Relaxed structures: Ta2V3Co

In Ta2V3Co, one V atom in 12 was replaced by Ti or Nb. All runs used one cell of 24 atoms, in which the atoms and the lattice relaxed.

Ta2V3Co (R-3m), relaxed in r2SCAN+rVV10:
{"group": "R-3m", "cell": {"a": 4.912, "c": 12.204}, "sites": [["Co", "3a", 0, 0, 0], ["Ta", "6c", 0, 0, 0.3728], ["V", "9d", 0, 0.5, 0.5]]}

Ta2V3Co (R-3m), relaxed in HSE06:
{"group": "R-3m", "cell": {"a": 4.907, "c": 12.197}, "sites": [["Co", "3a", 0, 0, 0], ["Ta", "6c", 0, 0, 0.3731], ["V", "9d", 0, 0.5, 0.5]]}

Ti substituting for V in Ta2V3Co (R-3m), 1 in 12, relaxed in r2SCAN:
{"group": "C2/m", "cell": {"a": 9.954, "b": 9.879, "c": 7.031, "beta": 90.31}, "sites": [["Co", "4h", 0, 0.2491, 0.5], ["Co", "4i", 0.2498, 0.5, 0.0045], ["Ta", "4i", 0.1216, 0, 0.6252], ["Ta", "4i", 0.1232, 0.5, 0.6254], ["Ta", "8j", 0.1272, 0.2483, 0.8719], ["Ti", "2b", 0, 0.5, 0], ["V", "2a", 0, 0, 0], ["V", "4f", 0.25, 0.25, 0.5], ["V", "8j", 0.1256, 0.1235, 0.2479], ["V", "8j", 0.1275, 0.3722, 0.2568]]}

Ti substituting for V in Ta2V3Co (R-3m), 1 in 12, relaxed in PBEsol:
{"group": "C2/m", "cell": {"a": 9.916, "b": 9.795, "c": 6.985, "beta": 90.76}, "sites": [["Co", "4h", 0, 0.2493, 0.5], ["Co", "4i", 0.2499, 0, 0.9963], ["Ta", "4i", 0.1215, 0, 0.6257], ["Ta", "4i", 0.1229, 0.5, 0.6256], ["Ta", "8j", 0.1276, 0.2485, 0.8716], ["Ti", "2b", 0, 0.5, 0], ["V", "2a", 0, 0, 0], ["V", "4f", 0.25, 0.25, 0.5], ["V", "8j", 0.1254, 0.1236, 0.2483], ["V", "8j", 0.1276, 0.3724, 0.2562]]}

Ti substituting for V in Ta2V3Co (R-3m), 1 in 12, relaxed in r2SCAN+rVV10:
{"group": "C2/m", "cell": {"a": 9.929, "b": 9.853, "c": 7.013, "beta": 90.33}, "sites": [["Co", "4h", 0, 0.2491, 0.5], ["Co", "4i", 0.2499, 0.5, 0.0043], ["Ta", "4i", 0.1216, 0, 0.6253], ["Ta", "4i", 0.1232, 0.5, 0.6254], ["Ta", "8j", 0.1272, 0.2484, 0.8719], ["Ti", "2b", 0, 0.5, 0], ["V", "2a", 0, 0, 0], ["V", "4f", 0.25, 0.25, 0.5], ["V", "8j", 0.1256, 0.1236, 0.248], ["V", "8j", 0.1275, 0.3723, 0.2565]]}

Ti substituting for V in Ta2V3Co (R-3m), 1 in 12, relaxed in HSE06:
{"group": "C2/m", "cell": {"a": 9.91, "b": 9.837, "c": 7.026, "beta": 90.0}, "sites": [["Co", "4h", 0, 0.249, 0.5], ["Co", "4i", 0.2472, 0.5, 0.9923], ["Ta", "4i", 0.1213, 0, 0.3775], ["Ta", "4i", 0.1233, 0.5, 0.3752], ["Ta", "8j", 0.1266, 0.248, 0.1281], ["Ti", "2b", 0, 0.5, 0], ["V", "2a", 0, 0, 0], ["V", "4f", 0.25, 0.25, 0.5], ["V", "8j", 0.1258, 0.1215, 0.7548], ["V", "8j", 0.1282, 0.3694, 0.7399]]}

Nb substituting for V in Ta2V3Co (R-3m), 1 in 12, relaxed in r2SCAN:
{"group": "C2/m", "cell": {"a": 9.989, "b": 9.895, "c": 7.045, "beta": 90.67}, "sites": [["Co", "4h", 0, 0.249, 0.5], ["Co", "4i", 0.2458, 0, 0.9965], ["Nb", "2b", 0, 0.5, 0], ["Ta", "4i", 0.122, 0, 0.6253], ["Ta", "4i", 0.124, 0.5, 0.623], ["Ta", "8j", 0.1282, 0.2469, 0.8702], ["V", "2a", 0, 0, 0], ["V", "4f", 0.25, 0.25, 0.5], ["V", "8j", 0.1247, 0.1236, 0.249], ["V", "8j", 0.1279, 0.3716, 0.2561]]}

Nb substituting for V in Ta2V3Co (R-3m), 1 in 12, relaxed in PBEsol:
{"group": "C2/m", "cell": {"a": 9.951, "b": 9.811, "c": 7.001, "beta": 91.01}, "sites": [["Co", "4h", 0, 0.2491, 0.5], ["Co", "4i", 0.2458, 0, 0.9963], ["Nb", "2b", 0, 0.5, 0], ["Ta", "4i", 0.1218, 0, 0.6256], ["Ta", "4i", 0.1238, 0.5, 0.6233], ["Ta", "8j", 0.1284, 0.2471, 0.87], ["V", "2a", 0, 0, 0], ["V", "4f", 0.25, 0.25, 0.5], ["V", "8j", 0.1247, 0.1237, 0.2491], ["V", "8j", 0.1281, 0.3717, 0.256]]}

Nb substituting for V in Ta2V3Co (R-3m), 1 in 12, relaxed in r2SCAN+rVV10:
{"group": "C2/m", "cell": {"a": 9.964, "b": 9.869, "c": 7.026, "beta": 90.68}, "sites": [["Co", "4h", 0, 0.249, 0.5], ["Co", "4i", 0.2457, 0, 0.9966], ["Nb", "2b", 0, 0.5, 0], ["Ta", "4i", 0.122, 0, 0.6253], ["Ta", "4i", 0.124, 0.5, 0.623], ["Ta", "8j", 0.1282, 0.247, 0.8703], ["V", "2a", 0, 0, 0], ["V", "4f", 0.25, 0.25, 0.5], ["V", "8j", 0.1247, 0.1237, 0.2491], ["V", "8j", 0.1279, 0.3717, 0.2559]]}

Nb substituting for V in Ta2V3Co (R-3m), 1 in 12, relaxed in HSE06:
{"group": "C2/m", "cell": {"a": 9.942, "b": 9.854, "c": 7.034, "beta": 90.64}, "sites": [["Co", "4h", 0, 0.2489, 0.5], ["Co", "4i", 0.2474, 0, 0.9956], ["Nb", "2b", 0, 0.5, 0], ["Ta", "4i", 0.1225, 0, 0.6231], ["Ta", "4i", 0.1243, 0.5, 0.6229], ["Ta", "8j", 0.1281, 0.2464, 0.8704], ["V", "2a", 0, 0, 0], ["V", "4f", 0.25, 0.25, 0.5], ["V", "8j", 0.1242, 0.122, 0.2474], ["V", "8j", 0.1283, 0.3693, 0.2589]]}
